Relaxed structures: TiPd14Sn

One point defect at a time was put into TiPd14Sn: Pd vacancy (site 2 of 5); Ti-on-Pd antisite (site 3 of 5). The perfect cell has 32 atoms. Its lattice was held, and the atoms relaxed.

TiPd14Sn (P4/mmm), relaxed in r2SCAN:
{"group": "P4/mmm", "cell": {"a": 5.582, "c": 7.784}, "sites": [["Pd", "1b", 0, 0, 0.5], ["Pd", "1d", 0.5, 0.5, 0.5], ["Pd", "2e", 0, 0.5, 0.5], ["Pd", "2f", 0, 0.5, 0], ["Pd", "8r", 0.2462, 0.2462, 0.246], ["Sn", "1c", 0.5, 0.5, 0], ["Ti", "1a", 0, 0, 0]]}

TiPd14Sn (P4/mmm), relaxed in PBEsol:
{"group": "P4/mmm", "cell": {"a": 5.528, "c": 7.755}, "sites": [["Pd", "1b", 0, 0, 0.5], ["Pd", "1d", 0.5, 0.5, 0.5], ["Pd", "2e", 0, 0.5, 0.5], ["Pd", "2f", 0, 0.5, 0], ["Pd", "8r", 0.2465, 0.2465, 0.2475], ["Sn", "1c", 0.5, 0.5, 0], ["Ti", "1a", 0, 0, 0]]}

A neutral Pd vacancy (site 2 of 5) in TiPd14Sn (P4/mmm), 32-atom cell, relaxed in r2SCAN:
{"group": "I4/mmm", "cell": {"a": 7.894, "c": 15.568}, "sites": [["Pd", "2a", 0, 0, 0], ["Pd", "4c", 0, 0.5, 0], ["Pd", "8f", 0.25, 0.25, 0.25], ["Pd", "8h", 0.25, 0.25, 0], ["Pd", "16n", 0, 0.2523, 0.3749], ["Pd", "16n", 0, 0.2544, 0.1272], ["Sn", "4e", 0, 0, 0.2511], ["Ti", "4d", 0, 0.5, 0.25]]}

A neutral Pd vacancy (site 2 of 5) in TiPd14Sn (P4/mmm), 32-atom cell, relaxed in PBEsol:
{"group": "I4/mmm", "cell": {"a": 7.818, "c": 15.511}, "sites": [["Pd", "2a", 0, 0, 0], ["Pd", "4c", 0, 0.5, 0], ["Pd", "8f", 0.25, 0.25, 0.25], ["Pd", "8h", 0.25, 0.25, 0.5], ["Pd", "16n", 0, 0.252, 0.3756], ["Pd", "16n", 0, 0.2541, 0.1264], ["Sn", "4e", 0, 0, 0.251], ["Ti", "4d", 0, 0.5, 0.25]]}

A neutral Ti-on-Pd antisite (site 3 of 5) in TiPd14Sn (P4/mmm), 32-atom cell, relaxed in r2SCAN:
{"group": "Fmmm", "cell": {"a": 11.164, "b": 11.164, "c": 15.568}, "sites": [["Pd", "4b", 0, 0, 0.5], ["Pd", "8e", 0.25, 0.25, 0], ["Pd", "8f", 0.25, 0.25, 0.25], ["Pd", "8g", 0.245, 0, 0], ["Pd", "8h", 0, 0.2448, 0], ["Pd", "8i", 0, 0, 0.2499], ["Pd", "32p", 0.1259, 0.123, 0.1254], ["Pd", "32p", 0.1267, 0.1227, 0.374], ["Sn", "8c", 0, 0.25, 0.25], ["Ti", "4a", 0, 0, 0], ["Ti", "8d", 0.25, 0, 0.25]]}

A neutral Ti-on-Pd antisite (site 3 of 5) in TiPd14Sn (P4/mmm), 32-atom cell, relaxed in PBEsol:
{"group": "Fmmm", "cell": {"a": 11.056, "b": 11.056, "c": 15.511}, "sites": [["Pd", "4b", 0, 0, 0.5], ["Pd", "8e", 0.25, 0.25, 0], ["Pd", "8f", 0.25, 0.25, 0.25], ["Pd", "8g", 0.2457, 0, 0], ["Pd", "8h", 0, 0.2457, 0], ["Pd", "8i", 0, 0, 0.2498], ["Pd", "32p", 0.126, 0.1232, 0.125], ["Pd", "32p", 0.1265, 0.1229, 0.3746], ["Sn", "8c", 0, 0.25, 0.25], ["Ti", "4a", 0, 0, 0], ["Ti", "8d", 0.25, 0, 0.25]]}
